Ta3NbAl8 (P3m1)

Ta3NbAl8 was derived from Ta3NbCo8 (P3m1; itself made from TaCo2 by substitution) by replacing Co by Al.

VASP relaxed the cell in PBEsol, with PBE PAW potentials (Al, Nb_sv, Ta_pv), a 450 eV cutoff, Gaussian smearing of 0.1 eV. A copy was also relaxed with the machine-learned potential PET-OMat-S.

Computing times, on virtual CPUs of a shared Intel Xeon server
Method | k-points | One run
PBEsol (VASP) | 9×9×5 | 2 min on 2 CPUs
LAK (VASP) | 9×9×5 | 8.6 min on 2 CPUs
PET-OMat-S | n/a | under 1 s on 1 CPU
One run is the wall time to compute the 12-atom cell from scratch, at fixed geometry with those k-points, plus any analysis of its bands, orbitals and charges, which differs between methods.

The density of states is a broadened average over interpolated bands, and can be 20% or more from the value at the Fermi level itself.

The crystal is trigonal, P3m1 (No. 156), with a = 5.086 Å, c = 8.280 Å. Its sites are Al 3d (0.5046, 0.0093, 0.750), 3d (0.1622, 0.3244, 0.250), 1b (1/3, 2/3, 0.500), 1b (1/3, 2/3, 0.000); Nb 1a (0, 0, 0.938); Ta 1a (0, 0, 0.561), 1c (2/3, 1/3, 0.438), 1c (2/3, 1/3, 0.063).

Property | PBEsol | PET-OMat-S
Formation energy (eV/atom) | −0.213 | −0.219
Volume per atom (Å³) | 15.46 | 15.85
Bulk modulus (GPa) | n/a | 139
Density of states within 0.4 eV of E_F (states/eV per atom) | 0.56 | n/a

It has no band gap in PBEsol, and the states at the Fermi level are mainly Ta d and Nb d.

At 0 K, PET-OMat-S finds no imaginary vibration in a supercell of 48 atoms.